Relaxed structures: IrSb3

A uniaxial stress strained IrSb3 along [111]. Positive strain is tensile. The atoms and the rest of the lattice relaxed, so that the only stress is the imposed one.

IrSb3 (Im-3), +0.8% uniaxial strain along [111], relaxed in r2SCAN (VASP):
{"group": "R-3", "cell": {"a": 13.163, "c": 8.144}, "sites": [["Ir", "3b", 0, 0, 0.5], ["Ir", "9d", 0, 0.5, 0.5], ["Sb", "18f", 0.011, 0.1753, 0.3288], ["Sb", "18f", 0.0556, 0.6043, 0.7899]]}

IrSb3 (Im-3), +0.8% uniaxial strain along [111], relaxed in PBEsol (VASP):
{"group": "R-3", "cell": {"a": 13.092, "c": 8.1}, "sites": [["Ir", "3b", 0, 0, 0.5], ["Ir", "9d", 0, 0.5, 0.5], ["Sb", "18f", 0.0107, 0.1752, 0.3294], ["Sb", "18f", 0.0552, 0.6044, 0.7896]]}

IrSb3 (Im-3), +1.6% uniaxial strain along [111], relaxed in r2SCAN (VASP):
{"group": "R-3", "cell": {"a": 13.136, "c": 8.208}, "sites": [["Ir", "3b", 0, 0, 0.5], ["Ir", "9d", 0, 0.5, 0.5], ["Sb", "18f", 0.0112, 0.1753, 0.3289], ["Sb", "18f", 0.0554, 0.6039, 0.7893]]}

IrSb3 (Im-3), +1.6% uniaxial strain along [111], relaxed in PBEsol (VASP):
{"group": "R-3", "cell": {"a": 13.064, "c": 8.164}, "sites": [["Ir", "3b", 0, 0, 0.5], ["Ir", "9d", 0, 0.5, 0.5], ["Sb", "18f", 0.0109, 0.1753, 0.3294], ["Sb", "18f", 0.055, 0.604, 0.7888]]}

IrSb3 (Im-3), +1.6% uniaxial strain along [111], other dimensions held, relaxed in r2SCAN (VASP):
{"group": "R-3", "cell": {"a": 13.193, "c": 8.208}, "sites": [["Ir", "3b", 0, 0, 0.5], ["Ir", "9d", 0, 0.5, 0.5], ["Sb", "18f", 0.011, 0.1752, 0.3289], ["Sb", "18f", 0.0555, 0.6041, 0.7895]]}

IrSb3 (Im-3), +1.6% uniaxial strain along [111], other dimensions held, relaxed in PBEsol (VASP):
{"group": "R-3", "cell": {"a": 13.122, "c": 8.164}, "sites": [["Ir", "3b", 0, 0, 0.5], ["Ir", "9d", 0, 0.5, 0.5], ["Sb", "18f", 0.0107, 0.1751, 0.3294], ["Sb", "18f", 0.0551, 0.6043, 0.789]]}
